Relaxed structures: GeBiSbSe4

In GeBiSbSe4, every Sb atom was replaced by Ga or In. Each began in the structure of GeBiSbSe4, and the atoms and the lattice relaxed within its symmetry.

GeBiGaSe4 (I-4m2), unstable to distortion according to a learned potential, relaxed in PBEsol (GPAW):
{"group": "I-4m2", "cell": {"a": 5.608, "c": 10.699}, "sites": [["Bi", "2d", 0, 0.5, 0.75], ["Ga", "2b", 0, 0, 0.5], ["Ge", "2a", 0, 0, 0], ["Se", "4e", 0, 0, 0.2597], ["Se", "4f", 0, 0.5, 0.016]]}

GeBiInSe4 (I-4m2), unstable to distortion according to a learned potential, relaxed in PBEsol (GPAW):
{"group": "I-4m2", "cell": {"a": 5.681, "c": 10.987}, "sites": [["Bi", "2d", 0, 0.5, 0.75], ["Ge", "2a", 0, 0, 0], ["In", "2b", 0, 0, 0.5], ["Se", "4e", 0, 0, 0.251], ["Se", "4f", 0, 0.5, 0.0119]]}

GeBiGaSe4 (I-4m2), held on the lattice of GeBiSbSe4, relaxed in PBEsol (GPAW):
{"group": "I-4m2", "cell": {"a": 5.707, "c": 11.163}, "sites": [["Bi", "2d", 0, 0.5, 0.75], ["Ga", "2b", 0, 0, 0.5], ["Ge", "2a", 0, 0, 0], ["Se", "4e", 0, 0, 0.2671], ["Se", "4f", 0, 0.5, 0.0073]]}
